Relaxed structures: Hf4S3Se4Te

In Hf4S3Se4Te, one Hf atom in 12 (site 2 of 4) was replaced by Zr or Lu. All runs used one cell of 36 atoms, in which the atoms and the lattice relaxed.

Hf4S3Se4Te (P3m1), relaxed in rVV10 (our DFT code):
{"group": "P3m1", "cell": {"a": 3.767, "c": 24.649}, "sites": [["Hf", "1a", 0, 0, 0.0133], ["Hf", "1a", 0, 0, 0.2567], ["Hf", "1a", 0, 0, 0.4883], ["Hf", "1a", 0, 0, 0.7399], ["S", "1b", "1/3", "2/3", 0.4324], ["S", "1c", "2/3", "1/3", 0.0693], ["S", "1c", "2/3", "1/3", 0.3127], ["Se", "1b", "1/3", "2/3", 0.1908], ["Se", "1b", "1/3", "2/3", 0.677], ["Se", "1b", "1/3", "2/3", 0.9472], ["Se", "1c", "2/3", "1/3", 0.5544], ["Te", "1c", "2/3", "1/3", 0.818]]}

Hf4S3Se4Te (P3m1), relaxed in SCAN+rVV10 (VASP):
{"group": "P3m1", "cell": {"a": 3.711, "c": 24.737}, "sites": [["Hf", "1a", 0, 0, 0.2597], ["Hf", "1a", 0, 0, 0.5114], ["Hf", "1a", 0, 0, 0.7439], ["Hf", "1a", 0, 0, 0.9869], ["S", "1b", "1/3", "2/3", 0.5664], ["S", "1c", "2/3", "1/3", 0.689], ["S", "1c", "2/3", "1/3", 0.9321], ["Se", "1b", "1/3", "2/3", 0.0512], ["Se", "1b", "1/3", "2/3", 0.3209], ["Se", "1b", "1/3", "2/3", 0.808], ["Se", "1c", "2/3", "1/3", 0.4471], ["Te", "1c", "2/3", "1/3", 0.1833]]}

Hf4S3Se4Te (P3m1), relaxed in HSE06+D3(BJ) (our DFT code):
{"group": "P3m1", "cell": {"a": 3.681, "c": 23.785}, "sites": [["Hf", "1a", 0, 0, 0.0115], ["Hf", "1a", 0, 0, 0.2558], ["Hf", "1a", 0, 0, 0.4899], ["Hf", "1a", 0, 0, 0.7411], ["S", "1b", "1/3", "2/3", 0.4318], ["S", "1c", "2/3", "1/3", 0.0695], ["S", "1c", "2/3", "1/3", 0.3139], ["Se", "1b", "1/3", "2/3", 0.1886], ["Se", "1b", "1/3", "2/3", 0.6763], ["Se", "1b", "1/3", "2/3", 0.944], ["Se", "1c", "2/3", "1/3", 0.5572], ["Te", "1c", "2/3", "1/3", 0.8204]]}

Zr substituting for Hf (site 2 of 4) in Hf4S3Se4Te (P3m1), 1 in 12, relaxed in r2SCAN+D3(BJ) (our DFT code):
{"group": "P31m", "cell": {"a": 6.459, "c": 24.679}, "sites": [["Hf", "1a", 0, 0, 0.0126], ["Hf", "1a", 0, 0, 0.4891], ["Hf", "1a", 0, 0, 0.7401], ["Hf", "2b", "1/3", "2/3", 0.0126], ["Hf", "2b", "1/3", "2/3", 0.2561], ["Hf", "2b", "1/3", "2/3", 0.4891], ["Hf", "2b", "1/3", "2/3", 0.7401], ["S", "3c", 0, 0.3333, 0.0678], ["S", "3c", 0, 0.3375, 0.312], ["S", "3c", 0, 0.6667, 0.4338], ["Se", "3c", 0, 0.3334, 0.5536], ["Se", "3c", 0, 0.6652, 0.1916], ["Se", "3c", 0, 0.6667, 0.9481], ["Se", "3c", 0, "2/3", 0.6785], ["Te", "3c", 0, 0.3333, 0.8166], ["Zr", "1a", 0, 0, 0.2568]]}

Zr substituting for Hf (site 2 of 4) in Hf4S3Se4Te (P3m1), 1 in 12, relaxed in rVV10 (our DFT code):
{"group": "P31m", "cell": {"a": 6.529, "c": 24.644}, "sites": [["Hf", "1a", 0, 0, 0.0133], ["Hf", "1a", 0, 0, 0.4884], ["Hf", "1a", 0, 0, 0.7399], ["Hf", "2b", "1/3", "2/3", 0.0133], ["Hf", "2b", "1/3", "2/3", 0.2565], ["Hf", "2b", "1/3", "2/3", 0.4884], ["Hf", "2b", "1/3", "2/3", 0.7399], ["S", "3c", 0, 0.3333, 0.0692], ["S", "3c", 0, 0.337, 0.3129], ["S", "3c", 0, 0.6667, 0.4326], ["Se", "3c", 0, 0.3333, 0.5544], ["Se", "3c", 0, 0.6655, 0.1905], ["Se", "3c", 0, "2/3", 0.677], ["Se", "3c", 0, 0.6667, 0.9472], ["Te", "3c", 0, "1/3", 0.818], ["Zr", "1a", 0, 0, 0.2572]]}

Zr substituting for Hf (site 2 of 4) in Hf4S3Se4Te (P3m1), 1 in 12, relaxed in SCAN+rVV10 (VASP):
{"group": "P31m", "cell": {"a": 6.434, "c": 24.734}, "sites": [["Hf", "1a", 0, 0, 0.0136], ["Hf", "1a", 0, 0, 0.4883], ["Hf", "1a", 0, 0, 0.7403], ["Hf", "2b", "1/3", "2/3", 0.0135], ["Hf", "2b", "1/3", "2/3", 0.2558], ["Hf", "2b", "1/3", "2/3", 0.4883], ["Hf", "2b", "1/3", "2/3", 0.7403], ["S", "3c", 0, 0.3333, 0.0683], ["S", "3c", 0, 0.338, 0.3112], ["S", "3c", 0, 0.6667, 0.4335], ["Se", "3c", 0, 0.3333, 0.5526], ["Se", "3c", 0, 0.6633, 0.1913], ["Se", "3c", 0, 0.6667, 0.9493], ["Se", "3c", 0, 0.6667, 0.6791], ["Te", "3c", 0, 0.3333, 0.8167], ["Zr", "1a", 0, 0, 0.2559]]}

Zr substituting for Hf (site 2 of 4) in Hf4S3Se4Te (P3m1), 1 in 12, relaxed in HSE06+D3(BJ) (our DFT code):
{"group": "P31m", "cell": {"a": 6.379, "c": 23.779}, "sites": [["Hf", "1a", 0, 0, 0.0116], ["Hf", "1a", 0, 0, 0.4898], ["Hf", "1a", 0, 0, 0.741], ["Hf", "2b", "1/3", "2/3", 0.0115], ["Hf", "2b", "1/3", "2/3", 0.2557], ["Hf", "2b", "1/3", "2/3", 0.4898], ["Hf", "2b", "1/3", "2/3", 0.741], ["S", "3c", 0, 0.3333, 0.0696], ["S", "3c", 0, 0.3364, 0.3141], ["S", "3c", 0, 0.6667, 0.4317], ["Se", "3c", 0, 0.3334, 0.5571], ["Se", "3c", 0, 0.6661, 0.1884], ["Se", "3c", 0, 0.6667, 0.9441], ["Se", "3c", 0, "2/3", 0.6763], ["Te", "3c", 0, "1/3", 0.8204], ["Zr", "1a", 0, 0, 0.2564]]}

Lu substituting for Hf (site 2 of 4) in Hf4S3Se4Te (P3m1), 1 in 12, relaxed in r2SCAN+D3(BJ) (our DFT code):
{"group": "P31m", "cell": {"a": 6.471, "c": 24.614}, "sites": [["Hf", "1a", 0, 0, 0.0123], ["Hf", "1a", 0, 0, 0.4892], ["Hf", "1a", 0, 0, 0.7399], ["Hf", "2b", "1/3", "2/3", 0.0123], ["Hf", "2b", "1/3", "2/3", 0.2569], ["Hf", "2b", "1/3", "2/3", 0.4891], ["Hf", "2b", "1/3", "2/3", 0.7399], ["Lu", "1a", 0, 0, 0.2581], ["S", "3c", 0, 0.3333, 0.0669], ["S", "3c", 0, 0.3489, 0.3132], ["S", "3c", 0, 0.6669, 0.4345], ["Se", "3c", 0, 0.3335, 0.5541], ["Se", "3c", 0, 0.6564, 0.1901], ["Se", "3c", 0, 0.6667, 0.9473], ["Se", "3c", 0, "2/3", 0.6784], ["Te", "3c", 0, "1/3", 0.8169]]}

Lu substituting for Hf (site 2 of 4) in Hf4S3Se4Te (P3m1), 1 in 12, relaxed in rVV10 (our DFT code):
{"group": "P31m", "cell": {"a": 6.544, "c": 24.584}, "sites": [["Hf", "1a", 0, 0, 0.0131], ["Hf", "1a", 0, 0, 0.4885], ["Hf", "1a", 0, 0, 0.7397], ["Hf", "2b", "1/3", "2/3", 0.0129], ["Hf", "2b", "1/3", "2/3", 0.2573], ["Hf", "2b", "1/3", "2/3", 0.4884], ["Hf", "2b", "1/3", "2/3", 0.7397], ["Lu", "1a", 0, 0, 0.2585], ["S", "3c", 0, 0.3333, 0.0681], ["S", "3c", 0, 0.3489, 0.3142], ["S", "3c", 0, 0.6669, 0.4333], ["Se", "3c", 0, 0.3335, 0.5549], ["Se", "3c", 0, 0.6567, 0.189], ["Se", "3c", 0, "2/3", 0.677], ["Se", "3c", 0, 0.6667, 0.9464], ["Te", "3c", 0, 0.3333, 0.8183]]}

Lu substituting for Hf (site 2 of 4) in Hf4S3Se4Te (P3m1), 1 in 12, relaxed in SCAN+rVV10 (VASP):
{"group": "P31m", "cell": {"a": 6.443, "c": 24.641}, "sites": [["Hf", "1a", 0, 0, 0.0132], ["Hf", "1a", 0, 0, 0.4885], ["Hf", "1a", 0, 0, 0.7398], ["Hf", "2b", "1/3", "2/3", 0.0131], ["Hf", "2b", "1/3", "2/3", 0.2568], ["Hf", "2b", "1/3", "2/3", 0.4885], ["Hf", "2b", "1/3", "2/3", 0.7398], ["Lu", "1a", 0, 0, 0.2576], ["S", "3c", 0, 0.3333, 0.0672], ["S", "3c", 0, 0.3491, 0.3127], ["S", "3c", 0, 0.6669, 0.4342], ["Se", "3c", 0, 0.3335, 0.5533], ["Se", "3c", 0, 0.6561, 0.19], ["Se", "3c", 0, 0.6667, 0.9483], ["Se", "3c", 0, 0.6667, 0.6788], ["Te", "3c", 0, 0.3333, 0.8169]]}

Lu substituting for Hf (site 2 of 4) in Hf4S3Se4Te (P3m1), 1 in 12, relaxed in HSE06+D3(BJ) (our DFT code):
{"group": "P31m", "cell": {"a": 6.392, "c": 23.75}, "sites": [["Hf", "1a", 0, 0, 0.0113], ["Hf", "1a", 0, 0, 0.49], ["Hf", "1a", 0, 0, 0.7407], ["Hf", "2b", "1/3", "2/3", 0.0112], ["Hf", "2b", "1/3", "2/3", 0.2562], ["Hf", "2b", "1/3", "2/3", 0.4898], ["Hf", "2b", "1/3", "2/3", 0.7407], ["Lu", "1a", 0, 0, 0.2583], ["S", "3c", 0, 0.3333, 0.0683], ["S", "3c", 0, 0.3505, 0.3155], ["S", "3c", 0, 0.6671, 0.4327], ["Se", "3c", 0, 0.3336, 0.5577], ["Se", "3c", 0, 0.6572, 0.1867], ["Se", "3c", 0, 0.6666, 0.9433], ["Se", "3c", 0, 0.6667, 0.6763], ["Te", "3c", 0, 0.3333, 0.8207]]}
